Relaxed structures: ZrW2HfSi4

In ZrW2HfSi4 at 4 GPa, every W atom was replaced by V or Mo. Each began in the structure of ZrW2HfSi4, and the atoms and the lattice relaxed at 4 GPa within its symmetry.

ZrW2HfSi4 (Pmm2), at 4 GPa, relaxed in WC (SIESTA):
{"group": "Pmm2", "cell": {"a": 3.197, "b": 7.928, "c": 4.973}, "sites": [["Hf", "1b", 0, 0.5, 0.9903], ["Si", "2g", 0, 0.2623, 0.6181], ["Si", "2h", 0.5, 0.239, 0.1149], ["W", "1a", 0, 0, 0.9805], ["W", "1d", 0.5, 0.5, 0.48], ["Zr", "1c", 0.5, 0, 0.4892]]}

ZrV2HfSi4 (Pmm2), at 4 GPa, relaxed in r2SCAN (VASP):
{"group": "Pmm2", "cell": {"a": 3.53, "b": 7.256, "c": 4.756}, "sites": [["Hf", "1b", 0, 0.5, 0.1418], ["Si", "2g", 0, 0.2666, 0.6257], ["Si", "2h", 0.5, 0.2355, 0.9766], ["V", "1a", 0, 0, 0.9685], ["V", "1d", 0.5, 0.5, 0.6314], ["Zr", "1c", 0.5, 0, 0.4596]]}

ZrV2HfSi4 (Pmm2), at 4 GPa, relaxed in PBE (GPAW):
{"group": "Pmm2", "cell": {"a": 3.556, "b": 7.278, "c": 4.768}, "sites": [["Hf", "1b", 0, 0.5, 0.1415], ["Si", "2g", 0, 0.2647, 0.6212], ["Si", "2h", 0.5, 0.236, 0.9801], ["V", "1a", 0, 0, 0.9708], ["V", "1d", 0.5, 0.5, 0.6304], ["Zr", "1c", 0.5, 0, 0.4606]]}

ZrV2HfSi4 (Pmm2), at 4 GPa, relaxed in WC (SIESTA):
{"group": "Pmm2", "cell": {"a": 3.54, "b": 7.224, "c": 4.717}, "sites": [["Hf", "1b", 0, 0.5, 0.1392], ["Si", "2g", 0, 0.2645, 0.6191], ["Si", "2h", 0.5, 0.2371, 0.9828], ["V", "1a", 0, 0, 0.9738], ["V", "1d", 0.5, 0.5, 0.6266], ["Zr", "1c", 0.5, 0, 0.4626]]}

ZrMo2HfSi4 (Pmm2), at 4 GPa, relaxed in r2SCAN (VASP):
{"group": "Pmm2", "cell": {"a": 3.223, "b": 7.94, "c": 4.958}, "sites": [["Hf", "1b", 0, 0.5, 0.9968], ["Mo", "1a", 0, 0, 0.9845], ["Mo", "1d", 0.5, 0.5, 0.4842], ["Si", "2g", 0, 0.2646, 0.6137], ["Si", "2h", 0.5, 0.2371, 0.1092], ["Zr", "1c", 0.5, 0, 0.4948]]}

ZrMo2HfSi4 (Pmm2), at 4 GPa, relaxed in PBE (GPAW):
{"group": "Pmm2", "cell": {"a": 3.216, "b": 8.0, "c": 4.98}, "sites": [["Hf", "1b", 0, 0.5, 0.9943], ["Mo", "1a", 0, 0, 0.9836], ["Mo", "1d", 0.5, 0.5, 0.4826], ["Si", "2g", 0, 0.2635, 0.6133], ["Si", "2h", 0.5, 0.2372, 0.1123], ["Zr", "1c", 0.5, 0, 0.4944]]}

ZrMo2HfSi4 (Pmm2), at 4 GPa, relaxed in WC (SIESTA):
{"group": "Pmm2", "cell": {"a": 3.201, "b": 7.986, "c": 4.909}, "sites": [["Hf", "1b", 0, 0.5, 0.9955], ["Mo", "1a", 0, 0, 0.9847], ["Mo", "1d", 0.5, 0.5, 0.4837], ["Si", "2g", 0, 0.2628, 0.6136], ["Si", "2h", 0.5, 0.2386, 0.1101], ["Zr", "1c", 0.5, 0, 0.4945]]}
